Relaxed structures: Ga2AlSb3

The amount of P in Ga2AlSb3 was varied, by putting it in place of one Sb atom (site 1 of 3) in cells of 36 and 12 atoms. In each cell the atoms and the lattice relaxed.

Ga2AlSb3 (Cc), relaxed in r2SCAN (VASP):
{"group": "Cc", "cell": {"a": 7.532, "b": 13.046, "c": 7.534, "beta": 109.49}, "sites": [["Al", "4a", 0.4164, 0.0836, 0.4994], ["Ga", "4a", 0.4167, 0.2506, 0.0002], ["Ga", "4a", 0.4168, 0.4167, 0.5002], ["Sb", "4a", 0.2908, 0.0842, 0.1236], ["Sb", "4a", 0.2913, 0.2508, 0.6257], ["Sb", "4a", 0.2929, 0.4168, 0.1258]]}

Ga2AlSb3 (Cc), relaxed in PBEsol (VASP):
{"group": "Cc", "cell": {"a": 7.508, "b": 13.001, "c": 7.511, "beta": 109.48}, "sites": [["Al", "4a", 0.4164, 0.0836, 0.4997], ["Ga", "4a", 0.4167, 0.2507, 0.9999], ["Ga", "4a", 0.4169, 0.4167, 0.5], ["Sb", "4a", 0.2906, 0.0845, 0.1235], ["Sb", "4a", 0.291, 0.2511, 0.6259], ["Sb", "4a", 0.2934, 0.4169, 0.1261]]}

P substituting for Sb (site 1 of 3) in Ga2AlSb3 (Cc), 5.56% P, relaxed in r2SCAN (VASP):
36
Lattice="1.2495 -6.4864 7.0477 1.2499 6.4858 7.0472 -9.9793 -0.0006 7.0442" pbc="T T T"
Ga -1.862 -1.081 3.509
Sb 0.645 -1.057 4.34
Sb -3.11 1.077 4.418
Sb 0.641 3.221 4.353
Ga -3.121 -3.234 7.047
Al 0.634 -1.067 7.015
Ga 0.641 3.23 7.018
Ga 0.809 -5.404 7.115
Al -6.963 -0.905 7.126
Ga -3.117 1.077 7.087
Sb -0.589 -3.263 7.913
P -8.111 1.092 7.913
Sb -0.611 1.092 7.941
Sb -0.571 5.416 7.909
Sb -4.403 -1.073 7.956
Sb -4.41 3.222 7.957
Al -8.109 1.085 10.33
Al -4.374 -5.407 10.567
Ga -8.113 -3.254 10.56
Ga -0.615 -3.253 10.561
Ga -4.37 -1.097 10.607
Al -0.599 1.081 10.609
Ga -4.37 3.249 10.611
Sb -1.868 -1.101 11.446
Sb -5.646 1.077 11.403
Sb -5.637 -3.261 11.498
Sb 1.919 1.079 11.505
Sb -1.867 3.26 11.455
Sb -5.633 5.418 11.498
Al -1.867 -1.09 14.097
Ga -5.63 1.079 14.057
Ga -5.701 -3.393 14.163
Sb -3.131 1.089 14.95
Sb -6.85 -1.116 14.971
Sb -6.854 3.271 14.965
Ga -6.859 -1.078 17.611

P substituting for Sb (site 1 of 3) in Ga2AlSb3 (Cc), 5.56% P, relaxed in PBEsol (VASP):
36
Lattice="1.247 -6.4674 7.0221 1.2471 6.4668 7.0216 -9.9484 -0.0004 7.0169" pbc="T T T"
Ga -1.853 -1.078 3.497
Sb 0.645 -1.057 4.321
Sb 0.642 3.214 4.339
Sb -3.097 1.073 4.4
Ga -3.107 -3.225 7.024
Al 0.633 -1.062 6.99
Ga 0.641 3.221 6.994
Ga 0.81 -5.387 7.094
Al -6.943 -0.902 7.1
Ga -3.11 1.072 7.056
Sb -0.586 -3.256 7.885
Sb -4.387 -1.073 7.925
P -8.088 1.096 7.876
Sb -0.612 1.093 7.911
Sb -4.399 3.209 7.926
Sb -0.565 5.402 7.879
Al -8.085 1.083 10.288
Al -4.358 -5.39 10.526
Ga -8.085 -3.248 10.522
Ga -0.608 -3.242 10.525
Ga -4.358 -1.093 10.567
Al -0.596 1.08 10.574
Ga -4.357 3.238 10.569
Sb -1.863 -1.101 11.401
Sb -5.628 1.074 11.358
Sb -1.863 3.255 11.414
Sb -5.618 -3.248 11.457
Sb 1.917 1.074 11.469
Sb -5.614 5.398 11.454
Al -1.859 -1.088 14.046
Ga -5.615 1.076 14.001
Ga -5.683 -3.382 14.111
Sb -6.824 -1.112 14.918
Sb -3.124 1.089 14.888
Sb -6.832 3.259 14.91
Ga -6.833 -1.074 17.55

P substituting for Sb (site 1 of 3) in Ga2AlSb3 (Cc), 16.7% P, relaxed in r2SCAN (VASP):
12
Lattice="3.6909 -6.3946 0.0036 3.6927 6.3957 0.0015 -2.4564 -0.0015 6.9617" pbc="T T T"
Ga 3.005 3.029 0.044
Ga 3.229 -5.333 0.068
Al 2.99 -0.881 0.052
Sb 1.846 -3.186 0.879
Sb 5.543 -1.088 0.88
P 1.84 1.073 0.857
Al 1.855 1.067 3.267
Ga 1.843 -3.193 3.509
Ga 1.85 5.317 3.505
Sb 0.627 -1.018 4.352
Sb 4.301 1.063 4.366
Sb 0.623 3.15 4.354

P substituting for Sb (site 1 of 3) in Ga2AlSb3 (Cc), 16.7% P, relaxed in PBEsol (VASP):
12
Lattice="3.6798 -6.3746 0.0035 3.6799 6.3747 0.0016 -2.4484 -0.001 6.9427" pbc="T T T"
Ga 2.995 3.018 0.044
Ga 3.217 -5.316 0.068
Al 2.981 -0.877 0.053
P 1.828 1.075 0.848
Sb 1.839 -3.177 0.877
Sb 5.528 -1.086 0.879
Al 1.85 1.064 3.254
Ga 1.838 -3.184 3.5
Ga 1.845 5.298 3.497
Sb 0.627 -1.016 4.34
Sb 0.622 3.14 4.345
Sb 4.287 1.057 4.357
